Relaxed structures: WMo2Cr

Films of WMo2Cr with (110) faces were cut to different thicknesses. Each has the bulk's composition, and bare surfaces. The in-plane lattice was held at the bulk's, and all atoms relaxed.

WMo2Cr (P4mm), relaxed in PBEsol:
{"group": "P4mm", "cell": {"a": 3.069, "c": 6.133}, "sites": [["Cr", "1b", 0.5, 0.5, 0.2402], ["Mo", "1a", 0, 0, 0.4822], ["Mo", "1b", 0.5, 0.5, 0.7385], ["W", "1a", 0, 0, 0.9996]]}

WMo2Cr (P4mm), relaxed in r2SCAN+rVV10:
{"group": "P4mm", "cell": {"a": 3.08, "c": 6.153}, "sites": [["Cr", "1b", 0.5, 0.5, 0.24], ["Mo", "1a", 0, 0, 0.4821], ["Mo", "1b", 0.5, 0.5, 0.7386], ["W", "1a", 0, 0, 0.9998]]}

The (110) surface of WMo2Cr (P4mm), 4.3 Å film, relaxed in r2SCAN:
8
Lattice="6.1669 0 0 0 4.3664 0 0 0 15.1698" pbc="T T F"
Mo 1.601 0 6.558
W 0.008 2.183 6.591
Mo 3.199 2.183 6.581
Cr 4.685 0 6.681
Cr 4.685 2.183 8.489
W 0.008 0 8.579
Mo 3.199 0 8.589
Mo 1.601 2.183 8.612

The (110) surface of WMo2Cr (P4mm), 4.3 Å film, relaxed in PBEsol:
8
Lattice="6.1329 0 0 0 4.3395 0 0 0 15.1698" pbc="T T F"
Mo 1.594 0 6.567
W 0.008 2.17 6.59
Mo 3.18 2.17 6.585
Cr 4.659 0 6.686
Cr 4.659 2.17 8.484
W 0.008 0 8.58
Mo 3.18 0 8.585
Mo 1.594 2.17 8.603

The (110) surface of WMo2Cr (P4mm), 4.3 Å film, relaxed in r2SCAN+rVV10:
8
Lattice="6.1526 0 0 0 4.356 0 0 0 15.1698" pbc="T T F"
Mo 1.598 0 6.555
W 0.008 2.178 6.59
Mo 3.192 2.178 6.579
Cr 4.674 0 6.679
Cr 4.674 2.178 8.49
W 0.008 0 8.579
Mo 3.192 0 8.59
Mo 1.598 2.178 8.615

The (110) surface of WMo2Cr (P4mm), 6.5 Å film, relaxed in r2SCAN:
12
Lattice="6.1669 0 0 0 4.3664 0 0 0 17.3395" pbc="T T F"
Mo 1.586 0 6.49
Mo 3.223 2.183 6.539
W 6.152 2.183 6.58
Cr 4.681 0 6.677
W 0.021 0 8.67
Mo 3.189 0 8.67
Mo 1.622 2.183 8.67
Cr 4.7 2.183 8.67
Cr 4.681 0 10.662
Mo 1.586 0 10.85
Mo 3.223 2.183 10.8
W 6.152 2.183 10.759

The (110) surface of WMo2Cr (P4mm), 6.5 Å film, relaxed in PBEsol:
12
Lattice="6.1329 0 0 0 4.3395 0 0 0 17.3395" pbc="T T F"
Mo 1.581 0 6.509
Mo 3.201 2.17 6.557
W 6.121 2.17 6.587
Cr 4.655 0 6.685
W 0.02 0 8.67
Mo 3.17 0 8.67
Mo 1.612 2.17 8.67
Cr 4.673 2.17 8.67
Cr 4.655 0 10.654
Mo 1.581 0 10.83
Mo 3.201 2.17 10.783
W 6.121 2.17 10.753

The (110) surface of WMo2Cr (P4mm), 6.5 Å film, relaxed in r2SCAN+rVV10:
12
Lattice="6.1526 0 0 0 4.356 0 0 0 17.3395" pbc="T T F"
Mo 1.583 0 6.49
Mo 3.215 2.178 6.541
W 6.138 2.178 6.581
Cr 4.671 0 6.678
W 0.02 0 8.67
Mo 3.181 0 8.67
Mo 1.617 2.178 8.67
Cr 4.687 2.178 8.67
Cr 4.671 0 10.662
Mo 1.583 0 10.849
Mo 3.215 2.178 10.799
W 6.138 2.178 10.759

The (110) surface of WMo2Cr (P4mm), 8.7 Å film, relaxed in r2SCAN:
16
Lattice="6.1669 0 0 0 4.3664 0 0 0 19.5093" pbc="T T F"
Mo 1.584 0 6.469
Mo 3.214 2.183 6.527
W 6.149 2.183 6.577
Cr 4.678 0 6.691
Mo 3.195 0 8.648
Mo 1.62 2.183 8.646
W 0.018 0 8.658
Cr 4.697 2.183 8.665
Cr 4.697 0 10.844
Mo 1.62 0 10.863
W 0.018 2.183 10.851
Mo 3.195 2.183 10.862
Cr 4.678 2.183 12.818
W 6.149 0 12.932
Mo 3.214 0 12.983
Mo 1.584 2.183 13.04

The (110) surface of WMo2Cr (P4mm), 8.7 Å film, relaxed in PBEsol:
16
Lattice="6.1329 0 0 0 4.3395 0 0 0 19.5093" pbc="T T F"
Mo 1.578 0 6.503
Mo 3.193 2.17 6.547
W 6.117 2.17 6.585
Cr 4.652 0 6.71
W 0.018 0 8.666
Mo 3.177 0 8.658
Mo 1.611 2.17 8.658
Cr 4.67 2.17 8.675
Cr 4.67 0 10.834
W 0.018 2.17 10.843
Mo 1.611 0 10.852
Mo 3.177 2.17 10.851
Cr 4.652 2.17 12.799
W 6.117 0 12.924
Mo 3.193 0 12.962
Mo 1.578 2.17 13.006

The (110) surface of WMo2Cr (P4mm), 8.7 Å film, relaxed in r2SCAN+rVV10:
16
Lattice="6.1526 0 0 0 4.356 0 0 0 19.5093" pbc="T T F"
Mo 1.58 0 6.473
Mo 3.206 2.178 6.529
W 6.135 2.178 6.579
Cr 4.668 0 6.694
Mo 1.617 2.178 8.649
W 0.018 0 8.661
Mo 3.188 0 8.651
Cr 4.686 2.178 8.669
Cr 4.686 0 10.84
W 0.018 2.178 10.848
Mo 1.617 0 10.861
Mo 3.188 2.178 10.858
Cr 4.668 2.178 12.815
W 6.135 0 12.93
Mo 3.206 0 12.981
Mo 1.58 2.178 13.036
